Relaxed structures: In3GaTe4

In In3GaTe4, a fraction x of the In atoms was replaced by Al. Every composition used one cell of 8 atoms with 3 of these sites, and the atoms and the lattice relaxed.

Al2InGaTe4 (I222), unstable to distortion according to a learned potential, relaxed in PBEsol (VASP):
{"group": "I222", "cell": {"a": 6.804, "b": 8.007, "c": 8.017}, "sites": [["Al", "2a", 0, 0, 0], ["Al", "2d", 0, 0.5, 0], ["Ga", "2b", 0, 0.5, 0.5], ["In", "2c", 0, 0, 0.5], ["Te", "8k", 0.2316, 0.3103, 0.8112]]}
